Ge2As2S2Te3 (R3m)

This crystal was modelled from Ge2Bi2S2Te3 (R3m; itself made from Ge2Bi2Te5 by substitution) by replacing Bi by As.

Method
The geometry is from r2SCAN+rVV10 (our DFT code, 500 eV cutoff) under symmetry constraints. Single-point runs followed with the hybrid HISS+SOC (our DFT code). Values from rVV10 (our DFT code) follow a separate relaxation.

Computing times, on virtual CPUs of a shared AMD EPYC server
Method | k-points | One run
r2SCAN+rVV10 (our DFT code) | 8×8×8 | 3.1 min on 1 CPU
rVV10 (our DFT code) | 8×8×8 | 1.7 min on 1 CPU
OFR2 (VASP) | 8×8×8 | not given
HSE06 (our DFT code) | 4×4×4 | 74 s on 2 CPUs
HISS+SOC (our DFT code) | 4×4×4 | 4.9 min on 8 CPUs
One run is the wall time to compute the 9-atom cell from scratch, at fixed geometry with those k-points, plus any analysis of its bands, orbitals and charges, which differs between methods.

A machine-learned potential finds that this structure, once disturbed, distorts and gains at least 14 meV per atom. The formation energy's elemental references include the S8 molecule. HISS is a doubly range-separated hybrid on PBE, with exact exchange only at middle range.

Structure
The crystal is trigonal (R3m). Its primitive cell in fractional coordinates:
a, b, c = 3.919, 3.919, 17.076 Å; α, β, γ = 90°, 96.59°, 120°
S 0.9951 0.9975 0.9926
S 0.2114 0.6057 0.8171
Ge 0.8357 0.9178 0.7535
Ge 0.0142 0.5071 0.5213
Te 0.7825 0.3912 0.1737
Te 0.408 0.204 0.612
Te 0.5897 0.7948 0.3845
As 0.1898 0.0949 0.2847
As 0.3737 0.6869 0.0606

Stability
At 0 K, r2SCAN+rVV10 finds it unstable, with imaginary vibration at the zone centre (down to 92i cm⁻¹).

Properties
Property | r2SCAN+rVV10 | rVV10 | HISS+SOC
Band gap (eV) | 0.32 | 0.36 | 0.17
Formation energy (eV/atom) | −0.027 | −0.082 | n/a
Volume per atom (Å³) | 25.01 | 26.74 | n/a
Harmonic-mean electron mass (m_e) | 0.163 | n/a | n/a
Harmonic-mean hole mass (m_e) | 0.32 | 0.31 | n/a

In r2SCAN+rVV10 the conduction edge is mainly As p and Te p. mBJ in the program VASP has no result, as it failed a test of convergence.